Relaxed structures: La2Pt3Si

In La2Pt3Si, every Pt atom was replaced by Cu or Ag. Each began in the structure of La2Pt3Si, and the atoms and the lattice relaxed within its symmetry.

La2Pt3Si (Pmm2), relaxed in AM05 (VASP):
{"group": "Pmm2", "cell": {"a": 3.93, "b": 4.263, "c": 7.719}, "sites": [["La", "1a", 0, 0, 0.0006], ["La", "1b", 0, 0.5, 0.4818], ["Pt", "1c", 0.5, 0, 0.3327], ["Pt", "1c", 0.5, 0, 0.6792], ["Pt", "1d", 0.5, 0.5, 0.1206], ["Si", "1d", 0.5, 0.5, 0.8138]]}

La2Pt3Si (Pmm2), relaxed in N12 (VASP):
{"group": "Pmm2", "cell": {"a": 3.856, "b": 4.32, "c": 7.724}, "sites": [["La", "1a", 0, 0, 0.9966], ["La", "1b", 0, 0.5, 0.4859], ["Pt", "1c", 0.5, 0, 0.3319], ["Pt", "1c", 0.5, 0, 0.682], ["Pt", "1d", 0.5, 0.5, 0.1195], ["Si", "1d", 0.5, 0.5, 0.8127]]}

La2Pt3Si (Pmm2), relaxed in r2SCAN (our DFT code):
{"group": "Pmm2", "cell": {"a": 4.036, "b": 4.284, "c": 7.773}, "sites": [["La", "1a", 0, 0, 0.0012], ["La", "1b", 0, 0.5, 0.4832], ["Pt", "1c", 0.5, 0, 0.3329], ["Pt", "1c", 0.5, 0, 0.6809], ["Pt", "1d", 0.5, 0.5, 0.1178], ["Si", "1d", 0.5, 0.5, 0.8127]]}

La2Pt3Si (Pmm2), relaxed in HSE06 (our DFT code):
{"group": "Pmm2", "cell": {"a": 4.004, "b": 4.296, "c": 7.764}, "sites": [["La", "1a", 0, 0, 0.0015], ["La", "1b", 0, 0.5, 0.4842], ["Pt", "1c", 0.5, 0, 0.332], ["Pt", "1c", 0.5, 0, 0.6818], ["Pt", "1d", 0.5, 0.5, 0.1171], ["Si", "1d", 0.5, 0.5, 0.8122]]}

La2Cu3Si (Pmm2), relaxed in AM05 (VASP):
{"group": "Pmm2", "cell": {"a": 4.045, "b": 4.135, "c": 7.356}, "sites": [["Cu", "1c", 0.5, 0, 0.3273], ["Cu", "1c", 0.5, 0, 0.6629], ["Cu", "1d", 0.5, 0.5, 0.1446], ["La", "1a", 0, 0, 0.9837], ["La", "1b", 0, 0.5, 0.4927], ["Si", "1d", 0.5, 0.5, 0.8175]]}

La2Cu3Si (Pmm2), relaxed in N12 (VASP):
{"group": "Pmm2", "cell": {"a": 4.011, "b": 4.157, "c": 7.409}, "sites": [["Cu", "1c", 0.5, 0, 0.3278], ["Cu", "1c", 0.5, 0, 0.6634], ["Cu", "1d", 0.5, 0.5, 0.1435], ["La", "1a", 0, 0, 0.9792], ["La", "1b", 0, 0.5, 0.4971], ["Si", "1d", 0.5, 0.5, 0.8177]]}

La2Cu3Si (Pmm2), relaxed in r2SCAN (our DFT code):
{"group": "Pmm2", "cell": {"a": 4.129, "b": 4.161, "c": 7.418}, "sites": [["Cu", "1c", 0.5, 0, 0.327], ["Cu", "1c", 0.5, 0, 0.6634], ["Cu", "1d", 0.5, 0.5, 0.1448], ["La", "1a", 0, 0, 0.9836], ["La", "1b", 0, 0.5, 0.4924], ["Si", "1d", 0.5, 0.5, 0.8175]]}

La2Cu3Si (Pmm2), relaxed in HSE06 (our DFT code):
{"group": "Pmm2", "cell": {"a": 4.089, "b": 4.186, "c": 7.592}, "sites": [["Cu", "1c", 0.5, 0, 0.3302], ["Cu", "1c", 0.5, 0, 0.6643], ["Cu", "1d", 0.5, 0.5, 0.1413], ["La", "1a", 0, 0, 0.979], ["La", "1b", 0, 0.5, 0.4969], ["Si", "1d", 0.5, 0.5, 0.817]]}

La2Ag3Si (Pmm2), relaxed in AM05 (VASP):
{"group": "Pmm2", "cell": {"a": 3.73, "b": 4.513, "c": 8.206}, "sites": [["Ag", "1c", 0.5, 0, 0.3286], ["Ag", "1c", 0.5, 0, 0.6647], ["Ag", "1d", 0.5, 0.5, 0.1405], ["La", "1a", 0, 0, 0.9781], ["La", "1b", 0, 0.5, 0.4973], ["Si", "1d", 0.5, 0.5, 0.8195]]}

La2Ag3Si (Pmm2), relaxed in N12 (VASP):
{"group": "Pmm2", "cell": {"a": 3.722, "b": 4.527, "c": 8.258}, "sites": [["Ag", "1c", 0.5, 0, 0.3284], ["Ag", "1c", 0.5, 0, 0.664], ["Ag", "1d", 0.5, 0.5, 0.1398], ["La", "1a", 0, 0, 0.9721], ["La", "1b", 0, 0.5, 0.5042], ["Si", "1d", 0.5, 0.5, 0.8202]]}

La2Ag3Si (Pmm2), relaxed in r2SCAN (our DFT code) (doubtful: it relaxed to a cell whose proportions differ from the given one's by over 8%):
{"group": "Pmm2", "cell": {"a": 4.098, "b": 4.439, "c": 8.146}, "sites": [["Ag", "1c", 0.5, 0, 0.3297], ["Ag", "1c", 0.5, 0, 0.6656], ["Ag", "1d", 0.5, 0.5, 0.1366], ["La", "1a", 0, 0, 0.9708], ["La", "1b", 0, 0.5, 0.5071], ["Si", "1d", 0.5, 0.5, 0.819]]}

La2Ag3Si (Pmm2), relaxed in HSE06 (our DFT code):
{"group": "Pmm2", "cell": {"a": 3.932, "b": 4.512, "c": 8.316}, "sites": [["Ag", "1c", 0.5, 0, 0.3302], ["Ag", "1c", 0.5, 0, 0.6646], ["Ag", "1d", 0.5, 0.5, 0.1382], ["La", "1a", 0, 0, 0.9722], ["La", "1b", 0, 0.5, 0.503], ["Si", "1d", 0.5, 0.5, 0.8205]]}

La2Ag3Si (Pmm2), held on the lattice of La2Pt3Si, relaxed in PBEsol (our DFT code):
{"group": "Pmm2", "cell": {"a": 3.938, "b": 4.261, "c": 7.738}, "sites": [["Ag", "1c", 0.5, 0, 0.3294], ["Ag", "1c", 0.5, 0, 0.6672], ["Ag", "1d", 0.5, 0.5, 0.136], ["La", "1a", 0, 0, 0.9791], ["La", "1b", 0, 0.5, 0.4994], ["Si", "1d", 0.5, 0.5, 0.8176]]}

La2Ag3Si (Pmm2), held on the lattice of La2Pt3Si, relaxed in AM05 (VASP):
{"group": "Pmm2", "cell": {"a": 3.93, "b": 4.263, "c": 7.719}, "sites": [["Ag", "1c", 0.5, 0, 0.3292], ["Ag", "1c", 0.5, 0, 0.6671], ["Ag", "1d", 0.5, 0.5, 0.1363], ["La", "1a", 0, 0, 0.9785], ["La", "1b", 0, 0.5, 0.5], ["Si", "1d", 0.5, 0.5, 0.8176]]}

La2Ag3Si (Pmm2), held on the lattice of La2Pt3Si, relaxed in N12 (VASP):
{"group": "Pmm2", "cell": {"a": 3.856, "b": 4.32, "c": 7.724}, "sites": [["Ag", "1c", 0.5, 0, 0.3281], ["Ag", "1c", 0.5, 0, 0.667], ["Ag", "1d", 0.5, 0.5, 0.1378], ["La", "1a", 0, 0, 0.9764], ["La", "1b", 0, 0.5, 0.5013], ["Si", "1d", 0.5, 0.5, 0.818]]}

La2Ag3Si (Pmm2), held on the lattice of La2Pt3Si, relaxed in r2SCAN (our DFT code):
{"group": "Pmm2", "cell": {"a": 4.036, "b": 4.284, "c": 7.773}, "sites": [["Ag", "1c", 0.5, 0, 0.3291], ["Ag", "1c", 0.5, 0, 0.667], ["Ag", "1d", 0.5, 0.5, 0.1365], ["La", "1a", 0, 0, 0.9763], ["La", "1b", 0, 0.5, 0.5019], ["Si", "1d", 0.5, 0.5, 0.8179]]}

La2Ag3Si (Pmm2), held on the lattice of La2Pt3Si, relaxed in HSE06 (our DFT code):
{"group": "Pmm2", "cell": {"a": 4.004, "b": 4.296, "c": 7.765}, "sites": [["Ag", "1c", 0.5, 0, 0.3294], ["Ag", "1c", 0.5, 0, 0.6674], ["Ag", "1d", 0.5, 0.5, 0.136], ["La", "1a", 0, 0, 0.9746], ["La", "1b", 0, 0.5, 0.5037], ["Si", "1d", 0.5, 0.5, 0.8176]]}
